Relaxed structures from a DFT study of interstitial Na in MoSi2 (P6222)

They can include metastable forms and reference structures, such as a clean host or a free molecule. Learned potentials proposed many of the starting structures, and made any amorphous part.

A periodic cell (Mo54NaSi108, atomic moments summing to 0.8 μB), relaxed in r2SCAN:
163
Lattice="0 0 13.1544 13.7519 0 0 6.876 11.9095 0" pbc="T T T"
Si 4.588 1.333 0.006
Si 14.778 5.049 1.807
Na 3.704 3.168 1.978
Si 5.797 4.63 2.146
Si 3.471 0.609 2.21
Si 12.618 0.639 2.186
Si 8.045 0.659 2.19
Mo 5.875 1.9 2.196
Mo 14.819 1.901 2.199
Mo 10.323 1.981 2.192
Si 8.032 3.306 2.185
Si 12.609 3.309 2.194
Si 10.342 4.611 2.189
Mo 8.026 5.957 2.19
Mo 12.576 5.98 2.174
Mo 17.178 6.047 2.2
Si 5.712 7.309 2.173
Si 10.284 7.299 2.184
Si 14.89 7.408 2.212
Si 8.044 8.585 2.182
Si 12.613 8.605 2.186
Si 17.22 8.605 2.172
Mo 5.73 9.917 2.187
Mo 10.317 9.921 2.194
Mo 14.902 9.937 2.194
Si 7.994 11.238 2.159
Si 12.61 11.247 2.186
Si 17.172 11.264 2.185
Si 15.8 3.949 3.326
Si 5.74 3.291 4.349
Si 1.139 0.497 4.354
Si 5.72 0.627 4.392
Si 10.268 0.638 4.394
Mo 12.534 1.945 4.425
Mo 8.041 1.989 4.416
Si 10.328 3.322 4.391
Si 8.005 4.608 4.379
Si 12.612 4.615 4.385
Mo 5.755 5.97 4.38
Mo 10.324 5.955 4.376
Mo 14.884 6.011 4.414
Si 8.071 7.288 4.381
Si 12.623 7.298 4.392
Si 17.209 7.353 4.389
Si 5.717 8.592 4.381
Si 10.302 8.586 4.384
Si 14.87 8.613 4.41
Mo 8.022 9.9 4.381
Mo 12.609 9.917 4.389
Mo 17.186 9.93 4.379
Si 10.349 11.243 4.402
Si 19.478 11.238 4.385
Si 14.918 11.267 4.387
Mo 3.414 1.933 4.461
Si 3.632 4.818 4.552
Si 14.717 2.818 4.779
Si 13.729 1.237 6.637
Si 4.599 1.268 6.587
Si 9.168 1.293 6.586
Si 6.877 2.674 6.57
Si 11.427 2.671 6.597
Mo 4.606 3.974 6.61
Mo 9.17 3.979 6.578
Mo 13.714 3.964 6.637
Si 6.902 5.272 6.577
Si 11.456 5.271 6.574
Si 16.021 5.281 6.594
Si 9.18 6.638 6.574
Si 13.746 6.649 6.586
Si 4.596 6.664 6.596
Mo 6.882 7.939 6.569
Mo 11.461 7.94 6.578
Mo 16.05 7.956 6.584
Si 9.174 9.234 6.583
Si 13.751 9.246 6.587
Si 18.338 9.249 6.578
Si 6.879 10.584 6.583
Si 11.465 10.593 6.589
Si 16.043 10.607 6.582
Mo 9.162 11.871 6.603
Mo 13.754 11.902 6.582
Mo 18.33 11.89 6.591
Si 2.359 2.65 6.688
Si 3.466 0.639 8.78
Si 8.045 0.647 8.77
Si 12.611 0.637 8.792
Mo 1.148 1.977 8.78
Mo 5.743 1.979 8.765
Mo 10.315 1.981 8.768
Si 3.443 3.325 8.8
Si 8.014 3.316 8.76
Si 12.57 3.312 8.786
Si 5.781 4.628 8.767
Si 10.334 4.623 8.766
Si 14.925 4.618 8.786
Mo 3.443 5.956 8.759
Mo 8.041 5.958 8.754
Mo 12.606 5.961 8.773
Si 5.725 7.301 8.766
Si 10.299 7.292 8.767
Si 14.881 7.295 8.771
Si 8.05 8.588 8.766
Si 12.626 8.593 8.769
Si 17.218 8.594 8.768
Mo 5.736 9.921 8.767
Mo 10.322 9.917 8.775
Mo 14.899 9.925 8.771
Si 8.001 11.25 8.779
Si 12.593 11.258 8.777
Si 17.166 11.257 8.771
Mo 3.436 1.973 10.942
Mo 8.039 1.986 10.949
Si 5.802 3.329 10.928
Si 3.434 4.62 10.913
Si 8.027 4.625 10.946
Si 12.57 4.628 10.944
Mo 5.764 5.984 10.921
Mo 14.911 5.965 10.949
Si 12.618 7.301 10.942
Si 17.225 7.298 10.948
Mo 17.2 9.928 10.948
Si 1.127 0.641 10.964
Si 10.297 0.648 10.961
Si 5.707 0.652 10.966
Mo 12.6 1.974 10.956
Si 10.335 3.317 10.959
Si 14.924 3.321 10.955
Mo 10.312 5.96 10.952
Si 8.046 7.293 10.951
Si 5.722 8.591 10.952
Si 10.294 8.591 10.959
Si 14.88 8.597 10.953
Mo 8.02 9.921 10.956
Mo 12.605 9.922 10.951
Si 10.339 11.256 10.963
Si 14.926 11.26 10.955
Si 19.5 11.252 10.962
Mo 4.665 4.015 12.993
Si 2.248 2.649 13.112
Si 6.905 2.67 13.134
Mo 9.184 3.975 13.149
Mo 13.698 3.985 13.091
Si 6.901 5.283 13.121
Si 11.439 5.276 13.136
Si 16.161 5.271 13.065
Si 4.61 6.645 13.131
Si 9.171 6.644 13.146
Si 13.744 6.683 13.1
Mo 11.46 7.948 13.149
Mo 16.046 7.968 13.13
Si 9.174 9.246 13.144
Si 18.34 9.248 13.14
Si 13.755 9.262 13.14
Si 6.876 10.605 13.143
Si 11.467 10.623 13.147
Si 16.047 10.615 13.14
Mo 9.175 11.889 13.146
Mo 13.765 11.896 13.124
Mo 18.333 11.905 13.149
Si 9.173 1.298 13.152
Si 13.743 1.29 13.151
Si 11.458 2.672 13.152
Mo 6.884 7.945 13.15

A periodic cell (Mo24NaSi48, atomic moments summing to 0.8 μB), relaxed in r2SCAN:
73
Lattice="0 -7.9397 -6.5772 0 -7.9397 6.5772 -9.1679 0 -6.5772" pbc="T T T"
Si -8.169 -8.7 -11.024
Mo -8.069 -9.951 -8.772
Si -8.108 -7.312 -8.753
Mo -5.779 -5.966 -8.773
Si -8.008 -4.625 -8.786
Si -5.704 -8.662 -8.693
Si -6.891 -13.25 -6.597
Si -6.889 -10.637 -6.599
Si -4.594 -9.254 -6.577
Mo -6.886 -7.958 -6.587
Mo -2.314 -7.96 -6.612
Si -4.592 -6.656 -6.587
Si -6.906 -5.303 -6.594
Mo -4.598 -4.155 -6.585
Si -6.904 -2.71 -6.59
Si -3.472 -8.619 -4.453
Si -3.473 -3.322 -4.458
Mo -8.107 -13.878 -4.39
Si -5.749 -12.601 -4.406
Si -7.996 -11.287 -4.406
Si -3.407 -11.312 -4.433
Mo -5.754 -9.95 -4.431
Mo -1.142 -9.956 -4.449
Si -8.045 -8.615 -4.405
Si -5.724 -7.316 -4.412
Si -1.167 -7.305 -4.415
Mo -8.047 -5.973 -4.409
Mo -3.433 -5.998 -4.393
Si -5.779 -4.643 -4.412
Si -1.21 -4.627 -4.413
Si -8.02 -3.348 -4.394
Mo -5.801 -2.003 -4.341
Si -6.259 -15.334 -4.041
Mo -3.38 -9.991 -2.374
Si -5.759 -8.584 -2.255
Si -3.431 -7.419 -2.302
Mo -5.764 -5.929 -2.274
Si -3.401 -4.607 -2.276
Si -3.482 -15.221 -2.201
Mo -1.145 -13.917 -2.216
Si -3.413 -12.591 -2.223
Si -5.74 -11.261 -2.211
Si -1.167 -11.287 -2.229
Mo -8.056 -9.962 -2.231
Si -1.143 -8.634 -2.223
Si -8.064 -7.306 -2.215
Mo -1.146 -5.964 -2.229
Si -8.021 -4.644 -2.198
Si -5.8 -3.342 -2.222
Si -1.158 -3.347 -2.22
Mo -3.438 -2.016 -2.191
Si -4.289 -6.313 -0.414
Na -4.58 -9.587 -0.239
Si -2.268 -10.664 -0.061
Si -0.028 -1.314 -0.058
Si -0.013 -14.597 -0.031
Si -2.309 -13.26 -0.031
Mo -0.017 -11.934 -0.007
Si -0.011 -9.246 -0.028
Mo -6.997 -7.931 -0.021
Mo -2.244 -7.902 -0.013
Si -0.003 -6.652 -0.019
Si -2.203 -5.238 -0.01
Mo -4.595 -3.951 -0.045
Mo 0 -3.993 -0.021
Si -2.283 -2.686 -0.032
Si -4.729 -7.757 1.089
Mo -1.141 -9.95 2.158
Si -1.093 -7.278 2.175
Mo -3.404 -5.947 2.188
Si -1.151 -4.636 2.188
Si -3.199 -8.68 2.339
Si -1.119 -8.602 4.368

A periodic cell (Mo24NaSi48, charge +1), relaxed in HSE06:
73
Lattice="0 -7.9397 -6.5772 0 -7.9397 6.5772 -9.1679 0 -6.5772" pbc="T T T"
Si -8.157 -8.686 -11.015
Mo -8.07 -9.956 -8.774
Si -8.111 -7.319 -8.76
Mo -5.774 -5.964 -8.778
Si -8.012 -4.628 -8.789
Si -5.715 -8.658 -8.702
Si -6.895 -13.251 -6.601
Si -6.892 -10.642 -6.601
Si -4.596 -9.259 -6.584
Mo -6.894 -7.964 -6.598
Mo -2.315 -7.961 -6.619
Si -4.595 -6.651 -6.581
Si -6.906 -5.309 -6.601
Mo -4.594 -4.161 -6.587
Si -6.908 -2.719 -6.596
Mo -1.131 -9.963 -4.464
Si -3.462 -8.625 -4.461
Si -3.474 -3.329 -4.463
Mo -8.083 -13.893 -4.391
Si -5.747 -12.606 -4.41
Si -7.999 -11.293 -4.412
Si -3.404 -11.314 -4.44
Mo -5.753 -9.957 -4.441
Si -8.046 -8.625 -4.416
Si -5.728 -7.318 -4.425
Si -1.165 -7.306 -4.423
Mo -8.05 -5.981 -4.424
Mo -3.433 -6.004 -4.389
Si -5.783 -4.645 -4.422
Si -1.205 -4.638 -4.416
Si -8.026 -3.352 -4.4
Mo -5.812 -1.983 -4.348
Si -6.209 -15.294 -4.067
Mo -3.369 -9.989 -2.387
Si -5.762 -8.585 -2.276
Si -3.439 -7.412 -2.307
Mo -5.777 -5.939 -2.28
Si -3.404 -4.616 -2.281
Si -3.487 -15.214 -2.181
Mo -1.144 -13.925 -2.223
Si -3.409 -12.592 -2.23
Si -5.74 -11.272 -2.226
Si -1.165 -11.29 -2.235
Mo -8.049 -9.961 -2.237
Si -1.145 -8.636 -2.238
Si -8.067 -7.31 -2.229
Mo -1.149 -5.972 -2.227
Si -8.031 -4.651 -2.208
Si -1.159 -3.354 -2.221
Si -5.804 -3.343 -2.228
Mo -3.454 -2.029 -2.197
Si -4.356 -6.331 -0.404
Na -4.603 -9.624 -0.282
Si -2.276 -10.664 -0.06
Si -0.018 -1.319 -0.06
Si -0.006 -14.596 -0.036
Si -2.308 -13.266 -0.033
Mo -0.017 -11.938 -0.016
Si -0.018 -9.25 -0.035
Mo -6.961 -7.917 -0.038
Mo -2.27 -7.898 -0.026
Si -0.005 -6.65 -0.031
Si -2.22 -5.248 -0.023
Mo -4.597 -3.98 -0.044
Mo -0.002 -3.995 -0.028
Si -2.284 -2.692 -0.039
Si -4.689 -7.858 1.075
Mo -1.15 -9.954 2.16
Si -1.089 -7.273 2.159
Mo -3.421 -5.977 2.175
Si -1.153 -4.646 2.18
Si -3.155 -8.667 2.386
Si -1.109 -8.605 4.371

A periodic cell (Mo24NaSi48, net moment 1 μB), relaxed in HSE06:
73
Lattice="0 -7.9397 -6.5772 0 -7.9397 6.5772 -9.1679 0 -6.5772" pbc="T T T"
Si -8.034 -8.632 -11.017
Mo -8.003 -9.966 -8.818
Si -5.665 -8.625 -8.791
Si -8.014 -7.456 -8.833
Mo -5.74 -6.024 -8.721
Si -8.181 -5.134 -8.4
Si -6.745 -10.637 -6.691
Si -9.157 -14.617 -6.605
Si -6.912 -13.246 -6.636
Si -4.551 -9.277 -6.621
Mo -6.865 -7.975 -6.603
Mo -2.282 -7.973 -6.6
Si -4.545 -6.691 -6.602
Mo -4.561 -3.99 -6.559
Si -6.877 -2.677 -6.591
Si -6.796 -5.31 -6.499
Si -8.134 -10.859 -4.803
Na -5.463 -12.721 -4.613
Si -3.379 -11.268 -4.454
Si -5.695 -15.278 -4.397
Mo -8.09 -14.005 -4.426
Mo -1.147 -9.956 -4.41
Mo -5.741 -9.856 -4.408
Si -3.443 -8.599 -4.42
Si -8.014 -8.504 -4.379
Si -5.686 -7.308 -4.417
Si -1.124 -7.318 -4.426
Mo -8.006 -5.975 -4.408
Mo -3.41 -5.984 -4.416
Si -1.113 -4.658 -4.414
Si -5.709 -4.636 -4.381
Si -7.984 -3.349 -4.4
Si -3.377 -3.345 -4.417
Mo -5.718 -2.009 -4.414
Si -7.117 -11.952 -3.283
Si -3.428 -12.618 -2.251
Si -5.731 -3.35 -2.266
Mo -3.381 -1.993 -2.259
Si -3.43 -15.276 -2.215
Mo -1.123 -13.924 -2.197
Si -1.183 -11.296 -2.24
Mo -8.028 -9.898 -2.19
Mo -3.427 -9.949 -2.232
Si -5.703 -8.56 -2.208
Si -1.123 -8.623 -2.246
Si -8.043 -7.299 -2.19
Si -3.476 -7.313 -2.211
Mo -5.728 -5.984 -2.243
Mo -1.174 -6.009 -2.192
Si -7.985 -4.65 -2.217
Si -3.357 -4.629 -2.248
Si -1.1 -3.346 -2.229
Si -5.533 -11.102 -2.047
Mo -4.505 -3.955 -0.185
Mo -0.039 -11.915 -0.085
Si -0.005 -9.248 -0.085
Mo -2.278 -7.988 -0.058
Si -2.256 -2.691 -0.061
Si -2.292 -13.227 -0.034
Si -2.28 -10.626 -0.047
Si -4.575 -9.231 -0.009
Mo -6.857 -7.976 -0.026
Si -0.001 -6.72 0.031
Si -4.572 -6.623 -0.021
Si -2.293 -5.295 -0.032
Mo -0.001 -3.999 0.038
Si -0.003 -1.322 -0.024
Mo -1.146 -9.931 2.131
Si -3.437 -8.616 2.159
Si -1.153 -7.31 2.186
Mo -3.298 -6.065 2.166
Si -1.148 -4.665 2.175
Si -1.112 -8.612 4.365

A periodic cell (Mo24NaSi48, charge -1), relaxed in HSE06:
73
Lattice="0 -7.9397 -6.5772 0 -7.9397 6.5772 -9.1679 0 -6.5772" pbc="T T T"
Si -7.918 -8.567 -10.932
Si -4.898 -7.895 -9.952
Mo -5.784 -5.817 -8.761
Mo -7.987 -9.923 -8.725
Si -7.959 -7.258 -8.748
Si -7.963 -4.595 -8.749
Si -5.775 -8.972 -8.365
Si -9.122 -14.562 -6.568
Si -6.866 -13.126 -6.631
Mo -4.532 -11.877 -6.554
Si -9.116 -6.646 -6.563
Si -6.849 -5.26 -6.581
Mo -9.118 -3.944 -6.567
Si -6.828 -2.665 -6.569
Mo -9.12 -11.864 -6.543
Si -6.829 -10.608 -6.512
Si -9.132 -9.235 -6.549
Si -4.418 -9.233 -6.488
Mo -6.889 -7.951 -6.488
Si -4.565 -6.613 -6.548
Si -9.106 -1.288 -6.531
Mo -2.175 -7.96 -6.408
Si -5.852 -14.605 -4.808
Mo -8.05 -13.833 -4.408
Si -3.321 -11.229 -4.377
Mo -5.66 -9.888 -4.352
Si -8.02 -8.569 -4.351
Si -5.659 -7.274 -4.379
Mo -7.967 -5.945 -4.398
Mo -3.403 -5.936 -4.357
Si -5.712 -4.624 -4.397
Si -1.144 -4.611 -4.383
Si -3.381 -3.359 -4.387
Si -7.955 -3.304 -4.378
Mo -5.712 -2.047 -4.431
Si -5.632 -12.358 -4.297
Si -7.971 -11.235 -4.347
Mo -1.048 -9.922 -4.335
Si -3.391 -8.574 -4.328
Si -1.035 -7.288 -4.345
Mo -0.973 -13.809 -2.18
Si -3.368 -12.531 -2.199
Si -1.12 -11.246 -2.171
Mo -7.99 -9.903 -2.177
Mo -3.392 -9.909 -2.173
Si -5.643 -8.565 -2.184
Si -1.043 -8.578 -2.174
Si -7.993 -7.256 -2.186
Si -3.384 -7.291 -2.218
Mo -5.678 -5.944 -2.188
Mo -1.087 -5.942 -2.175
Si -7.988 -4.611 -2.21
Si -3.357 -4.612 -2.174
Si -5.696 -3.399 -2.201
Si -1.117 -3.324 -2.173
Mo -3.386 -2.09 -2.203
Si -5.718 -11.213 -2.131
Na -3.18 -15.122 -2.02
Si -4.441 -6.629 -0.103
Si -2.266 -13.246 -0.007
Mo -4.527 -11.899 0.012
Si -2.237 -10.626 -0.002
Si -4.556 -9.228 0.026
Mo -6.842 -7.91 -0.042
Mo -2.233 -7.947 -0.023
Si -2.226 -5.225 0.002
Si -2.201 -2.636 0.015
Si -3.188 -8.72 2.097
Mo -3.38 -5.887 2.107
Mo -1.087 -9.924 2.212
Si -1.102 -7.238 2.234
Si -1.089 -4.587 2.2
Si -1.057 -8.597 4.443

A periodic cell (Mo24NaSi48, charge +1), relaxed in DD-RSH-CAM:
73
Lattice="0 -7.9397 -6.5772 0 -7.9397 6.5772 -9.1679 0 -6.5772" pbc="T T T"
Si -8.157 -8.687 -11.015
Mo -8.069 -9.955 -8.776
Si -8.11 -7.317 -8.76
Mo -5.773 -5.962 -8.775
Si -8.013 -4.629 -8.789
Si -5.715 -8.66 -8.702
Si -6.895 -13.252 -6.601
Si -6.892 -10.64 -6.602
Si -4.597 -9.26 -6.584
Mo -6.895 -7.963 -6.596
Mo -2.314 -7.962 -6.618
Si -4.594 -6.652 -6.581
Si -6.907 -5.31 -6.6
Mo -4.593 -4.163 -6.586
Si -6.907 -2.718 -6.595
Mo -1.134 -9.963 -4.463
Si -3.461 -8.626 -4.462
Si -3.475 -3.327 -4.463
Mo -8.088 -13.89 -4.394
Si -5.746 -12.608 -4.41
Si -7.999 -11.292 -4.411
Si -3.406 -11.315 -4.441
Mo -5.753 -9.957 -4.441
Si -8.045 -8.625 -4.415
Si -5.73 -7.317 -4.424
Si -1.167 -7.305 -4.423
Mo -8.048 -5.981 -4.424
Mo -3.434 -6.003 -4.392
Si -5.781 -4.644 -4.422
Si -1.206 -4.638 -4.415
Si -8.026 -3.351 -4.4
Mo -5.809 -1.983 -4.35
Si -6.212 -15.293 -4.065
Mo -3.369 -9.99 -2.388
Si -5.764 -8.585 -2.274
Si -3.438 -7.413 -2.308
Mo -5.779 -5.94 -2.282
Si -3.405 -4.617 -2.281
Si -3.487 -15.213 -2.181
Mo -1.144 -13.926 -2.223
Si -3.41 -12.592 -2.23
Si -5.738 -11.27 -2.224
Si -1.164 -11.29 -2.235
Mo -8.049 -9.96 -2.237
Si -1.145 -8.636 -2.237
Si -8.066 -7.31 -2.228
Mo -1.15 -5.972 -2.228
Si -8.032 -4.652 -2.207
Si -1.158 -3.354 -2.221
Si -5.803 -3.343 -2.228
Mo -3.453 -2.03 -2.196
Si -4.355 -6.328 -0.406
Na -4.602 -9.626 -0.283
Si -2.275 -10.663 -0.061
Si -0.018 -1.321 -0.06
Si -0.006 -14.595 -0.036
Si -2.308 -13.268 -0.034
Mo -0.017 -11.939 -0.014
Si -0.017 -9.252 -0.035
Mo -6.96 -7.919 -0.034
Mo -2.27 -7.902 -0.025
Si -0.005 -6.649 -0.032
Si -2.22 -5.248 -0.022
Mo -4.597 -3.974 -0.042
Mo -0.002 -3.995 -0.027
Si -2.283 -2.691 -0.039
Si -4.691 -7.857 1.074
Mo -1.145 -9.957 2.158
Si -1.089 -7.273 2.158
Mo -3.421 -5.977 2.172
Si -1.152 -4.646 2.18
Si -3.153 -8.668 2.386
Si -1.111 -8.607 4.37

A periodic cell (Mo24NaSi48, net moment 1 μB), relaxed in DD-RSH-CAM:
73
Lattice="0 -7.9397 -6.5772 0 -7.9397 6.5772 -9.1679 0 -6.5772" pbc="T T T"
Si -8.033 -8.632 -11.017
Mo -8.003 -9.967 -8.819
Si -5.666 -8.626 -8.791
Si -8.014 -7.458 -8.833
Mo -5.739 -6.022 -8.721
Si -8.183 -5.136 -8.396
Si -6.743 -10.636 -6.693
Si -9.156 -14.615 -6.604
Si -6.913 -13.247 -6.634
Si -4.55 -9.278 -6.619
Mo -6.865 -7.976 -6.601
Mo -2.281 -7.972 -6.6
Si -4.545 -6.69 -6.602
Mo -4.56 -3.991 -6.556
Si -6.877 -2.676 -6.591
Si -6.795 -5.311 -6.497
Si -8.137 -10.856 -4.806
Na -5.461 -12.722 -4.614
Si -3.379 -11.267 -4.456
Si -5.698 -15.277 -4.395
Mo -8.089 -14.005 -4.421
Mo -1.147 -9.956 -4.412
Mo -5.739 -9.859 -4.41
Si -3.441 -8.6 -4.42
Si -8.013 -8.502 -4.377
Si -5.687 -7.308 -4.416
Si -1.125 -7.318 -4.426
Mo -8.006 -5.974 -4.408
Mo -3.41 -5.983 -4.417
Si -1.111 -4.658 -4.415
Si -5.707 -4.637 -4.38
Si -7.985 -3.348 -4.399
Si -3.378 -3.345 -4.416
Mo -5.719 -2.01 -4.415
Si -7.117 -11.952 -3.284
Si -3.43 -12.618 -2.252
Si -5.73 -3.349 -2.267
Mo -3.382 -1.994 -2.258
Si -3.43 -15.274 -2.216
Mo -1.124 -13.925 -2.198
Si -1.182 -11.295 -2.24
Mo -8.029 -9.9 -2.192
Mo -3.423 -9.946 -2.233
Si -5.704 -8.561 -2.21
Si -1.123 -8.625 -2.247
Si -8.042 -7.298 -2.189
Si -3.477 -7.313 -2.21
Mo -5.728 -5.983 -2.242
Mo -1.178 -6.012 -2.196
Si -7.986 -4.651 -2.217
Si -3.358 -4.631 -2.248
Si -1.099 -3.346 -2.229
Si -5.53 -11.1 -2.047
Mo -4.503 -3.956 -0.184
Mo -0.04 -11.915 -0.085
Si -0.005 -9.25 -0.085
Mo -2.277 -7.987 -0.055
Si -2.255 -2.69 -0.062
Si -2.292 -13.228 -0.035
Si -2.28 -10.625 -0.048
Si -4.575 -9.232 -0.01
Mo -6.858 -7.976 -0.025
Si -0.001 -6.718 0.03
Si -4.572 -6.622 -0.02
Si -2.293 -5.297 -0.032
Mo -0.002 -3.998 0.041
Si -0.003 -1.323 -0.025
Mo -1.151 -9.928 2.131
Si -3.438 -8.617 2.159
Si -1.153 -7.31 2.186
Mo -3.299 -6.066 2.166
Si -1.147 -4.665 2.175
Si -1.112 -8.614 4.365

A periodic cell (Mo24NaSi48, charge -1), relaxed in DD-RSH-CAM:
73
Lattice="0 -7.9397 -6.5772 0 -7.9397 6.5772 -9.1679 0 -6.5772" pbc="T T T"
Si -7.916 -8.567 -10.931
Si -4.896 -7.895 -9.952
Mo -5.783 -5.819 -8.766
Mo -7.992 -9.924 -8.726
Si -7.958 -7.258 -8.746
Si -7.964 -4.595 -8.749
Si -5.779 -8.975 -8.361
Si -9.121 -14.56 -6.568
Si -6.866 -13.127 -6.632
Mo -4.531 -11.877 -6.554
Si -9.117 -6.645 -6.563
Si -4.565 -6.613 -6.551
Si -6.85 -5.263 -6.583
Mo -9.117 -3.945 -6.565
Si -6.828 -2.664 -6.569
Mo -9.12 -11.865 -6.542
Si -6.828 -10.607 -6.512
Si -9.132 -9.236 -6.549
Si -4.416 -9.232 -6.484
Mo -6.892 -7.951 -6.484
Si -9.106 -1.289 -6.531
Mo -2.172 -7.959 -6.406
Si -5.852 -14.601 -4.813
Mo -8.053 -13.831 -4.406
Si -3.321 -11.228 -4.377
Mo -5.66 -9.886 -4.354
Si -5.661 -7.273 -4.379
Mo -7.968 -5.946 -4.398
Mo -3.404 -5.936 -4.359
Si -5.712 -4.626 -4.398
Si -1.144 -4.611 -4.383
Si -3.383 -3.358 -4.386
Si -7.956 -3.304 -4.377
Mo -5.712 -2.047 -4.431
Si -5.63 -12.355 -4.296
Si -7.972 -11.235 -4.347
Mo -1.048 -9.92 -4.337
Si -8.02 -8.57 -4.349
Si -3.389 -8.574 -4.328
Si -1.036 -7.287 -4.344
Mo -0.973 -13.81 -2.181
Si -3.37 -12.532 -2.201
Si -1.121 -11.245 -2.171
Mo -7.99 -9.904 -2.177
Mo -3.392 -9.907 -2.173
Si -5.644 -8.566 -2.184
Si -1.045 -8.578 -2.173
Si -7.991 -7.255 -2.186
Si -3.383 -7.29 -2.219
Mo -5.678 -5.946 -2.189
Mo -1.087 -5.942 -2.176
Si -7.989 -4.612 -2.21
Si -3.358 -4.613 -2.175
Si -5.697 -3.401 -2.202
Si -1.117 -3.322 -2.172
Mo -3.386 -2.084 -2.203
Si -5.716 -11.212 -2.13
Na -3.178 -15.122 -2.02
Si -4.438 -6.627 -0.107
Si -2.267 -13.247 -0.009
Mo -4.529 -11.9 0.013
Si -2.238 -10.626 -0.002
Si -4.556 -9.23 0.025
Mo -6.84 -7.911 -0.04
Mo -2.233 -7.947 -0.022
Si -2.225 -5.226 0.001
Si -2.2 -2.634 0.014
Si -3.185 -8.721 2.094
Mo -3.379 -5.887 2.105
Mo -1.085 -9.927 2.211
Si -1.103 -7.238 2.235
Si -1.089 -4.589 2.201
Si -1.056 -8.598 4.445

A periodic cell (Mo24NaSi48, net moment 1 μB), relaxed in HSE06:
73
Lattice="0 -7.9397 -6.5772 0 -7.9397 6.5772 -9.1679 0 -6.5772" pbc="T T T"
Si -7.965 -8.565 -10.922
Si -4.816 -7.892 -9.862
Mo -8.027 -9.916 -8.718
Si -7.999 -7.251 -8.737
Mo -5.805 -5.841 -8.742
Si -7.997 -4.594 -8.73
Si -5.84 -8.978 -8.349
Si -6.892 -13.127 -6.607
Si -6.885 -5.239 -6.56
Mo -9.157 -3.936 -6.551
Si -6.859 -2.651 -6.557
Si -9.153 -14.557 -6.55
Mo -9.156 -11.855 -6.52
Mo -4.569 -11.867 -6.546
Si -6.867 -10.598 -6.493
Si -4.466 -9.212 -6.461
Mo -6.92 -7.936 -6.48
Si -9.151 -6.629 -6.548
Si -4.604 -6.602 -6.519
Si -9.146 -1.285 -6.52
Mo -2.213 -7.958 -6.389
Si -5.894 -14.716 -4.752
Mo -8.058 -13.834 -4.394
Si -3.374 -11.224 -4.36
Si -5.704 -7.261 -4.36
Mo -8.003 -5.929 -4.389
Si -5.747 -4.61 -4.384
Si -1.178 -4.596 -4.363
Si -7.994 -3.295 -4.365
Si -3.423 -3.349 -4.365
Mo -5.731 -2.007 -4.404
Si -5.703 -12.393 -4.317
Si -8.001 -11.23 -4.332
Mo -5.704 -9.884 -4.34
Mo -1.089 -9.916 -4.319
Si -8.054 -8.556 -4.336
Si -3.428 -8.563 -4.307
Si -1.071 -7.282 -4.328
Mo -3.439 -5.923 -4.337
Mo -1 -13.792 -2.165
Si -3.402 -12.51 -2.18
Si -1.151 -11.235 -2.158
Mo -8.023 -9.899 -2.17
Mo -3.425 -9.898 -2.162
Si -5.686 -8.561 -2.177
Si -1.082 -8.567 -2.162
Si -3.429 -7.275 -2.195
Si -8.029 -7.245 -2.174
Mo -5.721 -5.932 -2.173
Mo -1.123 -5.926 -2.164
Si -8.022 -4.604 -2.19
Si -3.395 -4.601 -2.156
Si -5.738 -3.396 -2.19
Si -1.157 -3.309 -2.155
Mo -3.45 -2.041 -2.18
Si -5.75 -11.216 -2.134
Na -3.164 -15.06 -1.959
Si -4.491 -6.602 -0.076
Si -2.297 -13.226 0.02
Mo -4.563 -11.882 0.029
Si -2.269 -10.616 0.009
Si -4.6 -9.228 0.012
Si -0.002 -9.223 0.042
Mo -6.874 -7.915 -0.029
Mo -2.268 -7.92 -0.009
Si -2.27 -5.22 0.024
Si -2.242 -2.631 0.039
Si -3.233 -8.747 2.055
Mo -3.44 -5.884 2.139
Mo -1.131 -9.909 2.229
Si -1.129 -4.574 2.217
Si -1.14 -7.232 2.25
Si -1.083 -8.581 4.453

A periodic cell (Mo24NaSi48, charge -1), relaxed in DD-RSH-CAM:
73
Lattice="0 -7.9397 -6.5772 0 -7.9397 6.5772 -9.1679 0 -6.5772" pbc="T T T"
Si -8.005 -8.636 -11.012
Mo -7.964 -9.963 -8.802
Si -5.617 -8.617 -8.77
Si -7.946 -7.483 -8.841
Mo -5.676 -6.012 -8.698
Si -8.144 -5.22 -8.349
Si -6.697 -10.614 -6.668
Si -9.119 -14.601 -6.586
Si -6.874 -13.24 -6.613
Si -4.507 -9.275 -6.596
Si -9.134 -9.238 -6.641
Mo -6.828 -7.964 -6.594
Mo -2.242 -7.963 -6.59
Si -4.502 -6.686 -6.584
Si -6.831 -2.676 -6.601
Si -9.143 -1.315 -6.588
Si -9.141 -6.716 -6.524
Si -6.745 -5.289 -6.475
Mo -9.139 -4.001 -6.517
Si -8.076 -10.864 -4.788
Na -5.474 -12.667 -4.566
Si -5.663 -15.264 -4.378
Mo -8.064 -14.021 -4.396
Si -3.348 -11.255 -4.442
Mo -1.116 -9.955 -4.397
Mo -5.678 -9.812 -4.385
Si -3.402 -8.586 -4.405
Si -7.969 -8.502 -4.361
Si -5.649 -7.297 -4.396
Si -1.09 -7.314 -4.41
Mo -7.962 -5.963 -4.392
Mo -3.37 -5.963 -4.41
Si -1.068 -4.65 -4.404
Si -5.663 -4.623 -4.36
Si -7.941 -3.345 -4.392
Si -3.338 -3.336 -4.403
Mo -5.685 -2 -4.4
Si -7.178 -11.947 -3.205
Si -3.391 -15.261 -2.201
Mo -1.09 -13.912 -2.187
Si -3.389 -12.609 -2.232
Si -1.145 -11.282 -2.227
Mo -8.012 -9.866 -2.157
Mo -3.379 -9.928 -2.219
Si -5.667 -8.551 -2.189
Si -1.09 -8.616 -2.229
Si -8.006 -7.286 -2.174
Si -3.444 -7.3 -2.194
Mo -5.691 -5.968 -2.222
Mo -1.171 -6.011 -2.18
Si -7.943 -4.641 -2.201
Si -3.321 -4.625 -2.232
Si -5.695 -3.342 -2.247
Si -1.054 -3.344 -2.215
Mo -3.347 -1.99 -2.242
Si -5.488 -11.118 -2.084
Mo -4.468 -3.96 -0.165
Mo -0.005 -11.902 -0.08
Si -2.255 -13.21 -0.019
Mo -4.521 -11.909 0.033
Si -2.24 -10.612 -0.032
Si -4.541 -9.228 0.002
Mo -6.824 -7.963 -0.008
Mo -2.245 -7.977 -0.035
Si -4.542 -6.608 0.002
Si -2.263 -5.291 -0.013
Si -2.216 -2.688 -0.047
Mo -1.109 -9.915 2.143
Si -3.409 -8.605 2.172
Si -1.119 -7.301 2.205
Mo -3.28 -6.047 2.181
Si -1.112 -4.652 2.187
Si -1.074 -8.607 4.379
